Relaxed structures: LaInO3

A uniaxial stress strained LaInO3 along [11-20]. Positive strain is tensile. Indices refer to the conventional cell of the ordered crystal (P63/mmc). The atoms and the rest of the lattice relaxed, so that the only stress is the imposed one.

LaInO3 (P63/mmc), relaxed in LDA (VASP):
{"group": "P6_3/mmc", "cell": {"a": 3.797, "c": 12.094}, "sites": [["In", "2c", "1/3", "2/3", 0.25], ["La", "2a", 0, 0, 0], ["O", "2b", 0, 0, 0.25], ["O", "4f", "1/3", "2/3", 0.0801]]}

LaInO3 (P63/mmc), relaxed in vdW-DF3-opt1 (Quantum ESPRESSO):
{"group": "P6_3/mmc", "cell": {"a": 3.835, "c": 12.254}, "sites": [["In", "2c", "1/3", "2/3", 0.25], ["La", "2a", 0, 0, 0], ["O", "2b", 0, 0, 0.25], ["O", "4f", "1/3", "2/3", 0.0808]]}

LaInO3 (P63/mmc), relaxed in r2SCAN+SOC (our DFT code):
{"group": "P6_3/mmc", "cell": {"a": 3.836, "c": 12.316}, "sites": [["In", "2c", "1/3", "2/3", 0.25], ["La", "2a", 0, 0, 0], ["O", "2b", 0, 0, 0.25], ["O", "4f", "1/3", "2/3", 0.0818]]}

LaInO3 (P63/mmc), -1% uniaxial strain along [11-20], relaxed in r2SCAN (our DFT code):
{"group": "Cmcm", "cell": {"a": 3.798, "b": 6.665, "c": 12.366}, "sites": [["In", "4c", 0, 0.3335, 0.25], ["La", "4a", 0, 0, 0], ["O", "4c", 0, 0.0016, 0.25], ["O", "8f", 0, 0.3322, 0.0822]]}

LaInO3 (P63/mmc), -1% uniaxial strain along [11-20], relaxed in PBEsol (our DFT code):
{"group": "Cmcm", "cell": {"a": 3.784, "b": 6.641, "c": 12.27}, "sites": [["In", "4c", 0, 0.3335, 0.25], ["La", "4a", 0, 0, 0], ["O", "4c", 0, 0.0016, 0.25], ["O", "8f", 0, 0.3322, 0.0808]]}

LaInO3 (P63/mmc), -1% uniaxial strain along [11-20], relaxed in LDA (VASP):
{"group": "Cmcm", "cell": {"a": 3.759, "b": 6.596, "c": 12.144}, "sites": [["In", "4c", 0, 0.3334, 0.25], ["La", "4a", 0, 0, 0], ["O", "4c", 0, 0.0016, 0.25], ["O", "8f", 0, 0.3321, 0.0806]]}

LaInO3 (P63/mmc), -1% uniaxial strain along [11-20], relaxed in vdW-DF3-opt1 (Quantum ESPRESSO):
{"group": "Cmcm", "cell": {"a": 3.796, "b": 6.662, "c": 12.305}, "sites": [["In", "4c", 0, 0.3334, 0.25], ["La", "4a", 0, 0, 0], ["O", "4c", 0, 0.0016, 0.25], ["O", "8f", 0, 0.3321, 0.0813]]}

LaInO3 (P63/mmc), -1% uniaxial strain along [11-20], relaxed in r2SCAN+SOC (our DFT code):
{"group": "Cmcm", "cell": {"a": 3.798, "b": 6.665, "c": 12.366}, "sites": [["In", "4c", 0, 0.3334, 0.25], ["La", "4a", 0, 0, 0], ["O", "4c", 0, 0.0016, 0.25], ["O", "8f", 0, 0.3322, 0.0822]]}

LaInO3 (P63/mmc), -1% uniaxial strain along [11-20], relaxed in HSE06 (our DFT code):
{"group": "Cmcm", "cell": {"a": 3.787, "b": 6.643, "c": 12.369}, "sites": [["In", "4c", 0, 0.3335, 0.25], ["La", "4a", 0, 0, 0], ["O", "4c", 0, 0.0016, 0.25], ["O", "8f", 0, 0.3323, 0.0824]]}

LaInO3 (P63/mmc), -2% uniaxial strain along [11-20], relaxed in r2SCAN (our DFT code):
{"group": "Cmcm", "cell": {"a": 3.76, "b": 6.685, "c": 12.416}, "sites": [["In", "4c", 0, 0.3334, 0.25], ["La", "4a", 0, 0, 0], ["O", "4c", 0, 0.0031, 0.25], ["O", "8f", 0, 0.331, 0.0826]]}

LaInO3 (P63/mmc), -2% uniaxial strain along [11-20], relaxed in PBEsol (our DFT code):
{"group": "Cmcm", "cell": {"a": 3.746, "b": 6.66, "c": 12.32}, "sites": [["In", "4c", 0, 0.3335, 0.25], ["La", "4a", 0, 0, 0], ["O", "4c", 0, 0.0032, 0.25], ["O", "8f", 0, 0.331, 0.0813]]}

LaInO3 (P63/mmc), -2% uniaxial strain along [11-20], relaxed in LDA (VASP):
{"group": "Cmcm", "cell": {"a": 3.721, "b": 6.617, "c": 12.194}, "sites": [["In", "4c", 0, 0.3332, 0.25], ["La", "4a", 0, 0, 0], ["O", "4c", 0, 0.0031, 0.25], ["O", "8f", 0, 0.3308, 0.081]]}

LaInO3 (P63/mmc), -2% uniaxial strain along [11-20], relaxed in vdW-DF3-opt1 (Quantum ESPRESSO):
{"group": "Cmcm", "cell": {"a": 3.758, "b": 6.682, "c": 12.355}, "sites": [["In", "4c", 0, 0.3334, 0.25], ["La", "4a", 0, 0, 0], ["O", "4c", 0, 0.0031, 0.25], ["O", "8f", 0, 0.3308, 0.0817]]}

LaInO3 (P63/mmc), -2% uniaxial strain along [11-20], relaxed in r2SCAN+SOC (our DFT code):
{"group": "Cmcm", "cell": {"a": 3.76, "b": 6.685, "c": 12.415}, "sites": [["In", "4c", 0, 0.3334, 0.25], ["La", "4a", 0, 0, 0], ["O", "4c", 0, 0.0031, 0.25], ["O", "8f", 0, 0.331, 0.0826]]}

LaInO3 (P63/mmc), -2% uniaxial strain along [11-20], relaxed in HSE06 (our DFT code):
{"group": "Cmcm", "cell": {"a": 3.748, "b": 6.661, "c": 12.42}, "sites": [["In", "4c", 0, 0.3336, 0.25], ["La", "4a", 0, 0, 0], ["O", "4c", 0, 0.0031, 0.25], ["O", "8f", 0, 0.3312, 0.0828]]}

LaInO3 (P63/mmc), -3% uniaxial strain along [11-20], relaxed in r2SCAN (our DFT code):
{"group": "Cmcm", "cell": {"a": 3.722, "b": 6.705, "c": 12.466}, "sites": [["In", "4c", 0, 0.3332, 0.25], ["La", "4a", 0, 0, 0], ["O", "4c", 0, 0.0045, 0.25], ["O", "8f", 0, 0.3297, 0.083]]}

LaInO3 (P63/mmc), -3% uniaxial strain along [11-20], relaxed in PBEsol (our DFT code):
{"group": "Cmcm", "cell": {"a": 3.708, "b": 6.68, "c": 12.372}, "sites": [["In", "4c", 0, 0.3334, 0.25], ["La", "4a", 0, 0, 0], ["O", "4c", 0, 0.0047, 0.25], ["O", "8f", 0, 0.3297, 0.0817]]}

LaInO3 (P63/mmc), -3% uniaxial strain along [11-20], relaxed in LDA (VASP):
{"group": "Cmcm", "cell": {"a": 3.683, "b": 6.637, "c": 12.245}, "sites": [["In", "4c", 0, 0.333, 0.25], ["La", "4a", 0, 0, 0], ["O", "4c", 0, 0.0045, 0.25], ["O", "8f", 0, 0.3294, 0.0815]]}

LaInO3 (P63/mmc), -3% uniaxial strain along [11-20], relaxed in vdW-DF3-opt1 (Quantum ESPRESSO):
{"group": "Cmcm", "cell": {"a": 3.72, "b": 6.703, "c": 12.405}, "sites": [["In", "4c", 0, 0.3332, 0.25], ["La", "4a", 0, 0, 0], ["O", "4c", 0, 0.0046, 0.25], ["O", "8f", 0, 0.3295, 0.0822]]}

LaInO3 (P63/mmc), -3% uniaxial strain along [11-20], relaxed in r2SCAN+SOC (our DFT code):
{"group": "Cmcm", "cell": {"a": 3.721, "b": 6.705, "c": 12.464}, "sites": [["In", "4c", 0, 0.3333, 0.25], ["La", "4a", 0, 0, 0], ["O", "4c", 0, 0.0045, 0.25], ["O", "8f", 0, 0.3297, 0.083]]}

LaInO3 (P63/mmc), -3% uniaxial strain along [11-20], relaxed in HSE06 (our DFT code):
{"group": "Cmcm", "cell": {"a": 3.71, "b": 6.68, "c": 12.471}, "sites": [["In", "4c", 0, 0.3336, 0.25], ["La", "4a", 0, 0, 0], ["O", "4c", 0, 0.0045, 0.25], ["O", "8f", 0, 0.33, 0.0832]]}

LaInO3 (P63/mmc), -3% uniaxial strain along [11-20], other dimensions held, relaxed in r2SCAN (our DFT code):
{"group": "Cmcm", "cell": {"a": 3.722, "b": 6.645, "c": 12.318}, "sites": [["In", "4c", 0, 0.3331, 0.25], ["La", "4a", 0, 0, 0], ["O", "4c", 0, 0.0036, 0.25], ["O", "8f", 0, 0.3303, 0.0825]]}

LaInO3 (P63/mmc), -3% uniaxial strain along [11-20], other dimensions held, relaxed in PBEsol (our DFT code):
{"group": "Cmcm", "cell": {"a": 3.708, "b": 6.621, "c": 12.219}, "sites": [["In", "4c", 0, 0.3332, 0.25], ["La", "4a", 0, 0, 0], ["O", "4c", 0, 0.0037, 0.25], ["O", "8f", 0, 0.3303, 0.0811]]}

LaInO3 (P63/mmc), -3% uniaxial strain along [11-20], other dimensions held, relaxed in LDA (VASP):
{"group": "Cmcm", "cell": {"a": 3.683, "b": 6.577, "c": 12.096}, "sites": [["In", "4c", 0, 0.333, 0.25], ["La", "4a", 0, 0, 0], ["O", "4c", 0, 0.0035, 0.25], ["O", "8f", 0, 0.3301, 0.0808]]}

LaInO3 (P63/mmc), -3% uniaxial strain along [11-20], other dimensions held, relaxed in vdW-DF3-opt1 (Quantum ESPRESSO):
{"group": "Cmcm", "cell": {"a": 3.72, "b": 6.642, "c": 12.254}, "sites": [["In", "4c", 0, 0.3331, 0.25], ["La", "4a", 0, 0, 0], ["O", "4c", 0, 0.0036, 0.25], ["O", "8f", 0, 0.3301, 0.0816]]}

LaInO3 (P63/mmc), -3% uniaxial strain along [11-20], other dimensions held, relaxed in r2SCAN+SOC (our DFT code):
{"group": "Cmcm", "cell": {"a": 3.721, "b": 6.645, "c": 12.316}, "sites": [["In", "4c", 0, 0.3331, 0.25], ["La", "4a", 0, 0, 0], ["O", "4c", 0, 0.0035, 0.25], ["O", "8f", 0, 0.3303, 0.0825]]}

LaInO3 (P63/mmc), -3% uniaxial strain along [11-20], other dimensions held, relaxed in HSE06 (our DFT code):
{"group": "Cmcm", "cell": {"a": 3.71, "b": 6.625, "c": 12.317}, "sites": [["In", "4c", 0, 0.3333, 0.25], ["La", "4a", 0, 0, 0], ["O", "4c", 0, 0.0036, 0.25], ["O", "8f", 0, 0.3304, 0.0826]]}
